CGeSi3 (Imm2)

This crystal was derived from SnGeSi3 (Imm2; itself made from Si by substitution) by replacing Sn by C.

Method
VASP relaxed the cell in r2SCAN, with PBE PAW potentials (C, Si, Ge_d), a 520 eV cutoff, Gaussian smearing of 0.1 eV. A copy was also relaxed with the machine-learned potential PET-OMat-S.

Computing times, on virtual CPUs of a shared Intel Xeon server
Method | k-points | One run
r2SCAN (VASP) | 8×8×8 | not given
r2SCAN (GPAW) | 8×8×8 | 17 min on 8 CPUs
HSE06 (VASP) | 5×5×5 | not given
PET-OMat-S | n/a | under 1 s on 1 CPU
One run is the wall time to compute the 10-atom cell from scratch, at fixed geometry with those k-points, plus any analysis of its bands, orbitals and charges, which differs between methods.

The formation energy's elemental references include diamond-cubic C. The density of states is a broadened average over interpolated bands, and can be 20% or more from the value at the Fermi level itself.

Structure
data_CGeSi3
_symmetry_space_group_name_H-M 'Imm2'
_symmetry_Int_Tables_number 44
_cell_length_a 3.53
_cell_length_b 17.754
_cell_length_c 5.079
_cell_angle_alpha 90
_cell_angle_beta 90
_cell_angle_gamma 90
loop_
_atom_site_label
_atom_site_fract_x
_atom_site_fract_y
_atom_site_fract_z
Si1 0 0.32 0.7112
Si2 0.5 0 0.2097
Si3 0 0.0974 0.8031
Si4 0 0 0.4987
Ge1 0 0.1997 0.505
C1 0 0.409 0.5015

Properties
Method | Formation energy (eV/atom) | Volume per atom (Å³) | Bulk modulus (GPa) | Density of states at E_F (states/eV per atom)
r2SCAN | 0.161 | 15.92 | n/a | 0.04
PET-OMat-S | 0.172 | 16.17 | 107 | n/a

It has no band gap in r2SCAN, and the states at the Fermi level are mainly Si p and Ge p.

Stability
At 0 K, PET-OMat-S finds no imaginary vibration in a supercell of 80 atoms. In r2SCAN it is unstable against its elements.